Relaxed structures: ScRhTe

In ScRhTe, every Sc atom was replaced by Y or La. Each began in the structure of ScRhTe, and the atoms and the lattice relaxed within its symmetry.

ScRhTe (F-43m), relaxed in LDA (GPAW):
{"group": "F-43m", "cell": {"a": 6.174}, "sites": [["Rh", "4c", 0.25, 0.25, 0.25], ["Sc", "4a", 0, 0, 0], ["Te", "4b", 0, 0, 0.5]]}

ScRhTe (F-43m), relaxed in vdW-DF3-opt1 (Quantum ESPRESSO):
{"group": "F-43m", "cell": {"a": 6.264}, "sites": [["Rh", "4c", 0.25, 0.25, 0.25], ["Sc", "4a", 0, 0, 0], ["Te", "4b", 0, 0, 0.5]]}

YRhTe (F-43m), relaxed in LDA (GPAW):
{"group": "F-43m", "cell": {"a": 6.386}, "sites": [["Rh", "4c", 0.25, 0.25, 0.25], ["Te", "4b", 0, 0, 0.5], ["Y", "4a", 0, 0, 0]]}

YRhTe (F-43m), relaxed in vdW-DF3-opt1 (Quantum ESPRESSO):
{"group": "F-43m", "cell": {"a": 6.477}, "sites": [["Rh", "4c", 0.25, 0.25, 0.25], ["Te", "4b", 0, 0, 0.5], ["Y", "4a", 0, 0, 0]]}

LaRhTe (F-43m), relaxed in LDA (GPAW):
{"group": "F-43m", "cell": {"a": 6.62}, "sites": [["La", "4a", 0, 0, 0], ["Rh", "4c", 0.25, 0.25, 0.25], ["Te", "4b", 0, 0, 0.5]]}

LaRhTe (F-43m), relaxed in vdW-DF3-opt1 (Quantum ESPRESSO):
{"group": "F-43m", "cell": {"a": 6.706}, "sites": [["La", "4a", 0, 0, 0], ["Rh", "4c", 0.25, 0.25, 0.25], ["Te", "4b", 0, 0, 0.5]]}

YRhTe (F-43m), held on the lattice of ScRhTe, relaxed in r2SCAN (VASP):
{"group": "F-43m", "cell": {"a": 6.282}, "sites": [["Rh", "4c", 0.25, 0.25, 0.25], ["Te", "4b", 0, 0, 0.5], ["Y", "4a", 0, 0, 0]]}

YRhTe (F-43m), held on the lattice of ScRhTe, relaxed in PBEsol (Quantum ESPRESSO):
{"group": "F-43m", "cell": {"a": 6.241}, "sites": [["Rh", "4c", 0.25, 0.25, 0.25], ["Te", "4b", 0, 0, 0.5], ["Y", "4a", 0, 0, 0]]}

YRhTe (F-43m), held on the lattice of ScRhTe, relaxed in LDA (GPAW):
{"group": "F-43m", "cell": {"a": 6.174}, "sites": [["Rh", "4c", 0.25, 0.25, 0.25], ["Te", "4b", 0, 0, 0.5], ["Y", "4a", 0, 0, 0]]}

YRhTe (F-43m), held on the lattice of ScRhTe, relaxed in vdW-DF3-opt1 (Quantum ESPRESSO):
{"group": "F-43m", "cell": {"a": 6.264}, "sites": [["Rh", "4c", 0.25, 0.25, 0.25], ["Te", "4b", 0, 0, 0.5], ["Y", "4a", 0, 0, 0]]}
